Computed properties of KRb3Te2Br8I4 (Pm)

This crystal was derived from K2TeBr4I2 (C2/m) by replacing 75% of the K by Rb in an ordered pattern.

Method
Structure relaxed by HSE06 in the program VASP. Relaxed separately: r2SCAN (VASP).

Computing times, on virtual CPUs of a shared AMD EPYC server
Method | k-points | One run
HSE06 (VASP) | 2×2×2 | 6.3 min on 16 CPUs
r2SCAN (VASP) | 3×3×2 | 6.3 min on 2 CPUs
MN15 (VASP) | 2×2×1 | 4.8 min on 6 CPUs
One run is the wall time to compute the 18-atom cell from scratch, at fixed geometry with those k-points, plus any analysis of its bands, orbitals and charges, which differs between methods. Semilocal runs correct the energies, forces and stresses of HSE06 (VASP) for a coarse k-mesh, and a single run's time leaves them out.

Spin-orbit coupling is left out of the properties listed below, though the crystal holds I and Te. The formation energy's elemental references include the Br2 molecule and the I2 molecule. The HSE06 k-mesh is coarse, which can put its gap about 0.05 eV off.

Structure
data_KRb3Te2Br8I4
_symmetry_space_group_name_H-M 'Pm'
_symmetry_Int_Tables_number 6
_cell_length_a 8.13
_cell_length_b 7.889
_cell_length_c 11.396
_cell_angle_alpha 90
_cell_angle_beta 91.77
_cell_angle_gamma 90
loop_
_atom_site_label
_atom_site_fract_x
_atom_site_fract_y
_atom_site_fract_z
K1 0.5441 0 0.7508
Rb1 0.0242 0.5 0.2459
Rb2 0.4684 0 0.2577
Rb3 0.974 0.5 0.7444
Br1 0.2603 0.2608 0.4666
Br2 0.7716 0.2404 0.955
Br3 0.7243 0.2546 0.5392
Br4 0.2343 0.2416 0.0387
Te1 0.0047 0 0.9972
Te2 0.4936 0.5 0.5031
I1 0.0842 0 0.7486
I2 0.5599 0.5 0.2506
I3 0.9316 0 0.2485
I4 0.4344 0.5 0.7542

Properties
Method | Band gap (eV) | Formation energy (eV/atom) | Volume per atom (Å³) | Harmonic-mean electron mass (m_e)
HSE06 | 2.47 | −1.071 | 40.59 | n/a
r2SCAN | 1.92 | −1.213 | 39.00 | 0.508

In HSE06 the gap is indirect; the valence edge is mainly I p and Br p; the conduction edge is mainly Te p and I p. MN15 typically makes a semiconductor's gap 1.1 eV too wide. The hybrid MN15 in the program VASP disagrees on the band gap, giving 3.85 eV. The machine-learned potential PET-OMAD-S+D3(BJ) disagrees on the volume per atom, giving 33.99 Å³.

Stability
At 0 K, the machine-learned potential PET-OMAD-S+D3(BJ) finds a vibration that is very soft or unstable.